Relaxed structures: In3Ga3S2Se4

A uniaxial stress strained In3Ga3S2Se4 along [100]. Positive strain is tensile. Indices refer to the conventional cell of the ordered crystal (Cm). The atoms and the rest of the lattice relaxed, so that the only stress is the imposed one.

In3Ga3S2Se4 (Cm), relaxed in LDA (SIESTA):
{"group": "Cm", "cell": {"a": 16.009, "b": 3.788, "c": 11.791, "beta": 123.6}, "sites": [["Ga", "2a", 0.1919, 0, 0.7048], ["Ga", "2a", 0.3292, 0, 0.6709], ["Ga", "2a", 0.4981, 0.5, 0.9916], ["In", "2a", 0.0206, 0.5, 0.3738], ["In", "2a", 0.1717, 0.5, 0.3333], ["In", "2a", 0.358, 0.5, 0.0374], ["S", "2a", 0.3433, 0.5, 0.5588], ["S", "2a", 0.4947, 0, 0.8666], ["Se", "2a", 0.074, 0.5, 0.6257], ["Se", "2a", 0.1767, 0, 0.1825], ["Se", "2a", 0.2238, 0, 0.9324], ["Se", "2a", 0.3873, 0.5, 0.2798]]}

In3Ga3S2Se4 (Cm), -1% uniaxial strain along [100], relaxed in r2SCAN+D3(BJ) (VASP):
{"group": "Cm", "cell": {"a": 16.497, "b": 3.817, "c": 12.0, "beta": 124.52}, "sites": [["Ga", "2a", 0.002, 0, 0.0064], ["Ga", "2a", 0.172, 0.5, 0.3284], ["Ga", "2a", 0.306, 0.5, 0.2945], ["In", "2a", 0.14, 0, 0.9628], ["In", "2a", 0.3313, 0, 0.6683], ["In", "2a", 0.4792, 0, 0.6276], ["S", "2a", 0.0099, 0.5, 0.1314], ["S", "2a", 0.1631, 0, 0.4408], ["Se", "2a", 0.1089, 0, 0.7221], ["Se", "2a", 0.2707, 0.5, 0.0683], ["Se", "2a", 0.3271, 0.5, 0.8158], ["Se", "2a", 0.4205, 0, 0.3757]]}

In3Ga3S2Se4 (Cm), -1% uniaxial strain along [100], relaxed in rev-vdW-DF2 (VASP):
{"group": "Cm", "cell": {"a": 16.41, "b": 3.85, "c": 12.038, "beta": 124.05}, "sites": [["Ga", "2a", 0.0013, 0, 0.0069], ["Ga", "2a", 0.1712, 0.5, 0.3289], ["Ga", "2a", 0.3073, 0.5, 0.295], ["In", "2a", 0.141, 0, 0.9626], ["In", "2a", 0.3301, 0, 0.6679], ["In", "2a", 0.4797, 0, 0.6269], ["S", "2a", 0.0077, 0.5, 0.1321], ["S", "2a", 0.1602, 0, 0.441], ["Se", "2a", 0.111, 0, 0.7215], ["Se", "2a", 0.2733, 0.5, 0.0682], ["Se", "2a", 0.3246, 0.5, 0.8161], ["Se", "2a", 0.4235, 0, 0.3752]]}

In3Ga3S2Se4 (Cm), -1% uniaxial strain along [100], relaxed in LDA (SIESTA):
{"group": "Cm", "cell": {"a": 15.847, "b": 3.794, "c": 11.778, "beta": 123.31}, "sites": [["Ga", "2a", 0.191, 0, 0.7043], ["Ga", "2a", 0.3301, 0, 0.671], ["Ga", "2a", 0.4981, 0.5, 0.9914], ["In", "2a", 0.0207, 0.5, 0.3743], ["In", "2a", 0.1733, 0.5, 0.3341], ["In", "2a", 0.3566, 0.5, 0.0369], ["S", "2a", 0.3453, 0.5, 0.5597], ["S", "2a", 0.4958, 0, 0.8673], ["Se", "2a", 0.0724, 0.5, 0.6251], ["Se", "2a", 0.1774, 0, 0.1826], ["Se", "2a", 0.2218, 0, 0.9313], ["Se", "2a", 0.3868, 0.5, 0.2797]]}

In3Ga3S2Se4 (Cm), -2% uniaxial strain along [100], relaxed in r2SCAN+D3(BJ) (VASP):
{"group": "Cm", "cell": {"a": 16.331, "b": 3.821, "c": 11.983, "beta": 124.26}, "sites": [["Ga", "2a", 0.1928, 0, 0.7051], ["Ga", "2a", 0.3286, 0, 0.672], ["Ga", "2a", 0.4986, 0.5, 0.9934], ["In", "2a", 0.0206, 0.5, 0.3725], ["In", "2a", 0.1701, 0.5, 0.3323], ["In", "2a", 0.359, 0.5, 0.0366], ["S", "2a", 0.3386, 0.5, 0.5602], ["S", "2a", 0.4914, 0, 0.8691], ["Se", "2a", 0.0777, 0.5, 0.6235], ["Se", "2a", 0.174, 0, 0.1847], ["Se", "2a", 0.2275, 0, 0.9309], ["Se", "2a", 0.3903, 0.5, 0.2773]]}

In3Ga3S2Se4 (Cm), -2% uniaxial strain along [100], relaxed in rev-vdW-DF2 (VASP):
{"group": "Cm", "cell": {"a": 16.245, "b": 3.856, "c": 12.02, "beta": 123.76}, "sites": [["Ga", "2a", 0.1918, 0, 0.7046], ["Ga", "2a", 0.3297, 0, 0.6714], ["Ga", "2a", 0.4989, 0.5, 0.993], ["In", "2a", 0.0202, 0.5, 0.3734], ["In", "2a", 0.1714, 0.5, 0.3328], ["In", "2a", 0.3576, 0.5, 0.0368], ["S", "2a", 0.3417, 0.5, 0.5598], ["S", "2a", 0.4935, 0, 0.8686], ["Se", "2a", 0.075, 0.5, 0.6242], ["Se", "2a", 0.1763, 0, 0.1841], ["Se", "2a", 0.2247, 0, 0.9307], ["Se", "2a", 0.3883, 0.5, 0.2783]]}

In3Ga3S2Se4 (Cm), -2% uniaxial strain along [100], relaxed in LDA (SIESTA):
{"group": "Cm", "cell": {"a": 15.686, "b": 3.801, "c": 11.767, "beta": 123.02}, "sites": [["Ga", "2a", 0.0019, 0, 0.0089], ["Ga", "2a", 0.1691, 0.5, 0.3288], ["Ga", "2a", 0.3098, 0.5, 0.2961], ["In", "2a", 0.1449, 0, 0.9637], ["In", "2a", 0.3252, 0, 0.6652], ["In", "2a", 0.4791, 0, 0.6252], ["S", "2a", 0.0031, 0.5, 0.1321], ["S", "2a", 0.1529, 0, 0.4394], ["Se", "2a", 0.1136, 0, 0.7205], ["Se", "2a", 0.2802, 0.5, 0.0698], ["Se", "2a", 0.322, 0.5, 0.8173], ["Se", "2a", 0.429, 0, 0.3754]]}

In3Ga3S2Se4 (Cm), -3% uniaxial strain along [100], relaxed in r2SCAN+D3(BJ) (VASP):
{"group": "Cm", "cell": {"a": 16.164, "b": 3.827, "c": 11.966, "beta": 123.99}, "sites": [["Ga", "2a", 0.1919, 0, 0.7045], ["Ga", "2a", 0.3295, 0, 0.6723], ["Ga", "2a", 0.4986, 0.5, 0.9934], ["In", "2a", 0.0207, 0.5, 0.3728], ["In", "2a", 0.1716, 0.5, 0.333], ["In", "2a", 0.3576, 0.5, 0.0361], ["S", "2a", 0.3405, 0.5, 0.5612], ["S", "2a", 0.4925, 0, 0.8699], ["Se", "2a", 0.0762, 0.5, 0.6228], ["Se", "2a", 0.1749, 0, 0.1848], ["Se", "2a", 0.2255, 0, 0.9297], ["Se", "2a", 0.3897, 0.5, 0.2772]]}

In3Ga3S2Se4 (Cm), -3% uniaxial strain along [100], relaxed in rev-vdW-DF2 (VASP):
{"group": "Cm", "cell": {"a": 16.079, "b": 3.862, "c": 12.001, "beta": 123.46}, "sites": [["Ga", "2a", 0.1911, 0, 0.7042], ["Ga", "2a", 0.3305, 0, 0.6715], ["Ga", "2a", 0.499, 0.5, 0.9928], ["In", "2a", 0.0202, 0.5, 0.3737], ["In", "2a", 0.1728, 0.5, 0.3334], ["In", "2a", 0.3563, 0.5, 0.0363], ["S", "2a", 0.3434, 0.5, 0.5606], ["S", "2a", 0.4946, 0, 0.8692], ["Se", "2a", 0.0737, 0.5, 0.6237], ["Se", "2a", 0.1771, 0, 0.1842], ["Se", "2a", 0.2228, 0, 0.9298], ["Se", "2a", 0.3877, 0.5, 0.2782]]}

In3Ga3S2Se4 (Cm), -3% uniaxial strain along [100], relaxed in LDA (SIESTA):
{"group": "Cm", "cell": {"a": 15.526, "b": 3.809, "c": 11.754, "beta": 122.71}, "sites": [["Ga", "2a", 0.1895, 0, 0.7036], ["Ga", "2a", 0.3317, 0, 0.6712], ["Ga", "2a", 0.498, 0.5, 0.9907], ["In", "2a", 0.0211, 0.5, 0.3754], ["In", "2a", 0.1764, 0.5, 0.3353], ["In", "2a", 0.3538, 0.5, 0.036], ["S", "2a", 0.3489, 0.5, 0.5614], ["S", "2a", 0.4979, 0, 0.8685], ["Se", "2a", 0.0696, 0.5, 0.6242], ["Se", "2a", 0.1784, 0, 0.1826], ["Se", "2a", 0.218, 0, 0.9293], ["Se", "2a", 0.386, 0.5, 0.2796]]}

In3Ga3S2Se4 (Cm), -3% uniaxial strain along [100], other dimensions held, relaxed in r2SCAN+D3(BJ) (VASP):
{"group": "Cm", "cell": {"a": 16.164, "b": 3.814, "c": 11.906, "beta": 123.98}, "sites": [["Ga", "2a", 0.1921, 0, 0.7046], ["Ga", "2a", 0.3292, 0, 0.6714], ["Ga", "2a", 0.4987, 0.5, 0.9932], ["In", "2a", 0.0206, 0.5, 0.373], ["In", "2a", 0.1711, 0.5, 0.3325], ["In", "2a", 0.3582, 0.5, 0.0369], ["S", "2a", 0.3404, 0.5, 0.56], ["S", "2a", 0.4924, 0, 0.8689], ["Se", "2a", 0.0763, 0.5, 0.6239], ["Se", "2a", 0.1749, 0, 0.184], ["Se", "2a", 0.2259, 0, 0.9307], ["Se", "2a", 0.3895, 0.5, 0.2784]]}

In3Ga3S2Se4 (Cm), -3% uniaxial strain along [100], other dimensions held, relaxed in rev-vdW-DF2 (VASP):
{"group": "Cm", "cell": {"a": 16.079, "b": 3.846, "c": 11.94, "beta": 123.49}, "sites": [["Ga", "2a", 0.1912, 0, 0.7043], ["Ga", "2a", 0.3303, 0, 0.671], ["Ga", "2a", 0.4991, 0.5, 0.9927], ["In", "2a", 0.02, 0.5, 0.3738], ["In", "2a", 0.1724, 0.5, 0.3331], ["In", "2a", 0.3569, 0.5, 0.0369], ["S", "2a", 0.3434, 0.5, 0.5597], ["S", "2a", 0.4946, 0, 0.8683], ["Se", "2a", 0.0737, 0.5, 0.6246], ["Se", "2a", 0.1772, 0, 0.1835], ["Se", "2a", 0.2231, 0, 0.9307], ["Se", "2a", 0.3874, 0.5, 0.2791]]}

In3Ga3S2Se4 (Cm), -3% uniaxial strain along [100], other dimensions held, relaxed in LDA (SIESTA):
{"group": "Cm", "cell": {"a": 15.526, "b": 3.789, "c": 11.683, "beta": 122.79}, "sites": [["Ga", "2a", 0.1896, 0, 0.7034], ["Ga", "2a", 0.3315, 0, 0.6707], ["Ga", "2a", 0.4981, 0.5, 0.9907], ["In", "2a", 0.0209, 0.5, 0.3752], ["In", "2a", 0.176, 0.5, 0.3352], ["In", "2a", 0.3543, 0.5, 0.0365], ["S", "2a", 0.3492, 0.5, 0.5606], ["S", "2a", 0.498, 0, 0.8678], ["Se", "2a", 0.0695, 0.5, 0.6249], ["Se", "2a", 0.1786, 0, 0.1821], ["Se", "2a", 0.2181, 0, 0.93], ["Se", "2a", 0.3856, 0.5, 0.2805]]}
